Relaxed structures: Ir3InB

In Ir3InB, one In atom in 7 was replaced by Mg, Hg or Tl. All runs used one cell of 35 atoms, in which the atoms and the lattice relaxed.

Ir3InB (R-3m), relaxed in r2SCAN:
{"group": "R-3m", "cell": {"a": 5.856, "c": 7.168}, "sites": [["B", "3b", 0, 0, 0.5], ["In", "3a", 0, 0, 0], ["Ir", "9e", 0, 0.5, 0]]}

Ir3InB (R-3m), relaxed in PBEsol:
{"group": "R-3m", "cell": {"a": 5.835, "c": 7.144}, "sites": [["B", "3b", 0, 0, 0.5], ["In", "3a", 0, 0, 0], ["Ir", "9e", 0, 0.5, 0]]}

Mg substituting for In in Ir3InB (R-3m), 1 in 7, relaxed in r2SCAN:
{"group": "R-3", "cell": {"a": 15.461, "c": 7.157}, "sites": [["B", "3b", 0, 0, 0.5], ["B", "18f", 0.0475, 0.2376, 0.1666], ["In", "18f", 0.0477, 0.2376, 0.6671], ["Ir", "9e", 0, 0.5, 0], ["Ir", "18f", 0.0238, 0.1184, 0.3317], ["Ir", "18f", 0.0239, 0.6193, 0.3326], ["Ir", "18f", 0.0713, 0.8579, 0.9997], ["Mg", "3a", 0, 0, 0]]}

Mg substituting for In in Ir3InB (R-3m), 1 in 7, relaxed in PBEsol:
{"group": "R-3", "cell": {"a": 15.41, "c": 7.134}, "sites": [["B", "3b", 0, 0, 0.5], ["B", "18f", 0.0475, 0.2376, 0.1666], ["In", "18f", 0.0478, 0.2376, 0.6671], ["Ir", "9e", 0, 0.5, 0], ["Ir", "18f", 0.0238, 0.1184, 0.3319], ["Ir", "18f", 0.0239, 0.6193, 0.3327], ["Ir", "18f", 0.0713, 0.8578, 0.9997], ["Mg", "3a", 0, 0, 0]]}

Hg substituting for In in Ir3InB (R-3m), 1 in 7, relaxed in r2SCAN:
{"group": "R-3", "cell": {"a": 15.497, "c": 7.174}, "sites": [["B", "3b", 0, 0, 0.5], ["B", "18f", 0.0475, 0.2373, 0.1659], ["Hg", "3a", 0, 0, 0], ["In", "18f", 0.0475, 0.2371, 0.6684], ["Ir", "9e", 0, 0.5, 0], ["Ir", "18f", 0.0242, 0.6204, 0.3315], ["Ir", "18f", 0.0244, 0.121, 0.3379], ["Ir", "18f", 0.0731, 0.8542, 0.9994]]}

Hg substituting for In in Ir3InB (R-3m), 1 in 7, relaxed in PBEsol:
{"group": "R-3", "cell": {"a": 15.44, "c": 7.148}, "sites": [["B", "3b", 0, 0, 0.5], ["B", "18f", 0.0475, 0.2374, 0.1661], ["Hg", "3a", 0, 0, 0], ["In", "18f", 0.0476, 0.2372, 0.6683], ["Ir", "9e", 0, 0.5, 0], ["Ir", "18f", 0.0241, 0.6202, 0.3315], ["Ir", "18f", 0.0244, 0.1207, 0.3373], ["Ir", "18f", 0.0729, 0.8547, 0.9994]]}

Tl substituting for In in Ir3InB (R-3m), 1 in 7, relaxed in r2SCAN:
{"group": "R-3", "cell": {"a": 15.513, "c": 7.176}, "sites": [["B", "3b", 0, 0, 0.5], ["B", "18f", 0.0476, 0.2379, 0.1663], ["In", "18f", 0.0474, 0.2377, 0.6675], ["Ir", "9e", 0, 0.5, 0], ["Ir", "18f", 0.024, 0.6198, 0.3324], ["Ir", "18f", 0.0241, 0.1205, 0.3367], ["Ir", "18f", 0.0725, 0.855, 0.9998], ["Tl", "3a", 0, 0, 0]]}

Tl substituting for In in Ir3InB (R-3m), 1 in 7, relaxed in PBEsol:
{"group": "R-3", "cell": {"a": 15.457, "c": 7.152}, "sites": [["B", "3b", 0, 0, 0.5], ["B", "18f", 0.0476, 0.2379, 0.1664], ["In", "18f", 0.0475, 0.2378, 0.6675], ["Ir", "9e", 0, 0.5, 0], ["Ir", "18f", 0.024, 0.6197, 0.3324], ["Ir", "18f", 0.0241, 0.1203, 0.3363], ["Ir", "18f", 0.0724, 0.8553, 0.9997], ["Tl", "3a", 0, 0, 0]]}
